Relaxed structures: InGaPAs

In InGaPAs, every P atom was replaced by N or Sb. Each began in the structure of InGaPAs, and the atoms and the lattice relaxed within its symmetry.

InGaPAs (Cm), relaxed in r2SCAN (VASP):
{"group": "Cm", "cell": {"a": 13.546, "b": 4.079, "c": 11.6, "beta": 115.27}, "sites": [["As", "2a", 0.0097, 0.5, 0.3866], ["As", "2a", 0.1602, 0, 0.7081], ["As", "2a", 0.3239, 0.5, 0.0305], ["Ga", "2a", 0.1609, 0.5, 0.8285], ["Ga", "2a", 0.1703, 0.5, 0.338], ["Ga", "2a", 0.4996, 0.5, 0.5015], ["In", "2a", 0.0052, 0, 0.0014], ["In", "2a", 0.3301, 0, 0.1725], ["In", "2a", 0.3343, 0, 0.6599], ["P", "2a", 0.0062, 0.5, 0.871], ["P", "2a", 0.1646, 0, 0.2237], ["P", "2a", 0.335, 0.5, 0.5283]]}

InGaPAs (Cm), relaxed in PBEsol (VASP):
{"group": "Cm", "cell": {"a": 13.508, "b": 4.068, "c": 11.564, "beta": 115.26}, "sites": [["As", "2a", 0.0097, 0.5, 0.3865], ["As", "2a", 0.1603, 0, 0.7081], ["As", "2a", 0.324, 0.5, 0.0307], ["Ga", "2a", 0.1608, 0.5, 0.8285], ["Ga", "2a", 0.1704, 0.5, 0.3377], ["Ga", "2a", 0.4994, 0.5, 0.5013], ["In", "2a", 0.0053, 0, 0.0015], ["In", "2a", 0.3301, 0, 0.1727], ["In", "2a", 0.3344, 0, 0.6599], ["P", "2a", 0.006, 0.5, 0.871], ["P", "2a", 0.1647, 0, 0.2236], ["P", "2a", 0.335, 0.5, 0.5284]]}

InGaPAs (Cm), relaxed in LDA (CP2K):
{"group": "Cm", "cell": {"a": 13.421, "b": 4.04, "c": 11.487, "beta": 115.28}, "sites": [["As", "2a", 0.0096, 0.5, 0.3865], ["As", "2a", 0.1603, 0, 0.708], ["As", "2a", 0.324, 0.5, 0.0307], ["Ga", "2a", 0.1608, 0.5, 0.8283], ["Ga", "2a", 0.1703, 0.5, 0.3377], ["Ga", "2a", 0.4994, 0.5, 0.5013], ["In", "2a", 0.0053, 0, 0.0016], ["In", "2a", 0.3302, 0, 0.1726], ["In", "2a", 0.3342, 0, 0.6601], ["P", "2a", 0.0061, 0.5, 0.871], ["P", "2a", 0.1648, 0, 0.2236], ["P", "2a", 0.335, 0.5, 0.5285]]}

InGaNAs (Cm), relaxed in r2SCAN (VASP):
{"group": "Cm", "cell": {"a": 12.634, "b": 3.712, "c": 10.805, "beta": 115.91}, "sites": [["As", "2a", 0.174, 0, 0.9725], ["As", "2a", 0.3415, 0.5, 0.2934], ["As", "2a", 0.4846, 0, 0.6124], ["Ga", "2a", 0.0201, 0, 0.4983], ["Ga", "2a", 0.3135, 0, 0.6644], ["Ga", "2a", 0.3578, 0, 0.1665], ["In", "2a", 0.1542, 0.5, 0.3467], ["In", "2a", 0.1816, 0.5, 0.8172], ["In", "2a", 0.4791, 0.5, 0.0001], ["N", "2a", 0.167, 0, 0.4777], ["N", "2a", 0.332, 0.5, 0.7716], ["N", "2a", 0.4945, 0, 0.1291]]}

InGaNAs (Cm), relaxed in PBEsol (VASP):
{"group": "Cm", "cell": {"a": 12.674, "b": 3.69, "c": 10.772, "beta": 116.24}, "sites": [["As", "2a", 0.1733, 0, 0.9733], ["As", "2a", 0.3407, 0.5, 0.2937], ["As", "2a", 0.4832, 0, 0.6115], ["Ga", "2a", 0.0221, 0, 0.4986], ["Ga", "2a", 0.313, 0, 0.6654], ["Ga", "2a", 0.3595, 0, 0.1665], ["In", "2a", 0.1537, 0.5, 0.3465], ["In", "2a", 0.1821, 0.5, 0.8164], ["In", "2a", 0.4779, 0.5, 0.9996], ["N", "2a", 0.1676, 0, 0.4779], ["N", "2a", 0.3321, 0.5, 0.7716], ["N", "2a", 0.4949, 0, 0.129]]}

InGaNAs (Cm), relaxed in LDA (CP2K):
{"group": "Cm", "cell": {"a": 12.594, "b": 3.669, "c": 10.698, "beta": 116.23}, "sites": [["As", "2a", 0.1733, 0, 0.9734], ["As", "2a", 0.3407, 0.5, 0.2939], ["As", "2a", 0.4836, 0, 0.6116], ["Ga", "2a", 0.0217, 0, 0.4986], ["Ga", "2a", 0.3135, 0, 0.6653], ["Ga", "2a", 0.3589, 0, 0.1669], ["In", "2a", 0.1537, 0.5, 0.3461], ["In", "2a", 0.1821, 0.5, 0.8169], ["In", "2a", 0.4781, 0.5, 0.9994], ["N", "2a", 0.1675, 0, 0.4775], ["N", "2a", 0.3322, 0.5, 0.7716], ["N", "2a", 0.4947, 0, 0.1289]]}

InGaSbAs (Cm), relaxed in r2SCAN (VASP):
{"group": "Cm", "cell": {"a": 14.396, "b": 4.321, "c": 12.285, "beta": 115.38}, "sites": [["As", "2a", 0.177, 0, 0.9691], ["As", "2a", 0.3384, 0.5, 0.2917], ["As", "2a", 0.4908, 0, 0.6138], ["Ga", "2a", 0.3295, 0, 0.1737], ["Ga", "2a", 0.3396, 0, 0.6596], ["Ga", "2a", 0.4897, 0.5, 0.4991], ["In", "2a", 0.0063, 0, 0.9976], ["In", "2a", 0.1622, 0.5, 0.8315], ["In", "2a", 0.1745, 0.5, 0.3363], ["Sb", "2a", 0.1634, 0, 0.47], ["Sb", "2a", 0.3357, 0.5, 0.7786], ["Sb", "2a", 0.4929, 0, 0.1289]]}

InGaSbAs (Cm), relaxed in PBEsol (VASP):
{"group": "Cm", "cell": {"a": 14.345, "b": 4.303, "c": 12.243, "beta": 115.37}, "sites": [["As", "2a", 0.1773, 0, 0.9689], ["As", "2a", 0.3388, 0.5, 0.2918], ["As", "2a", 0.4914, 0, 0.614], ["Ga", "2a", 0.3292, 0, 0.1741], ["Ga", "2a", 0.3398, 0, 0.6594], ["Ga", "2a", 0.4895, 0.5, 0.4994], ["In", "2a", 0.0064, 0, 0.9972], ["In", "2a", 0.1618, 0.5, 0.8314], ["In", "2a", 0.1747, 0.5, 0.3361], ["Sb", "2a", 0.1631, 0, 0.47], ["Sb", "2a", 0.3352, 0.5, 0.7786], ["Sb", "2a", 0.4928, 0, 0.129]]}

InGaSbAs (Cm), relaxed in LDA (CP2K):
{"group": "Cm", "cell": {"a": 14.222, "b": 4.27, "c": 12.146, "beta": 115.33}, "sites": [["As", "2a", 0.1773, 0, 0.969], ["As", "2a", 0.3389, 0.5, 0.292], ["As", "2a", 0.4914, 0, 0.6141], ["Ga", "2a", 0.3296, 0, 0.1742], ["Ga", "2a", 0.3394, 0, 0.6595], ["Ga", "2a", 0.4899, 0.5, 0.4995], ["In", "2a", 0.0061, 0, 0.9972], ["In", "2a", 0.1619, 0.5, 0.8313], ["In", "2a", 0.1743, 0.5, 0.336], ["Sb", "2a", 0.1633, 0, 0.4698], ["Sb", "2a", 0.3352, 0.5, 0.7786], ["Sb", "2a", 0.4928, 0, 0.1288]]}
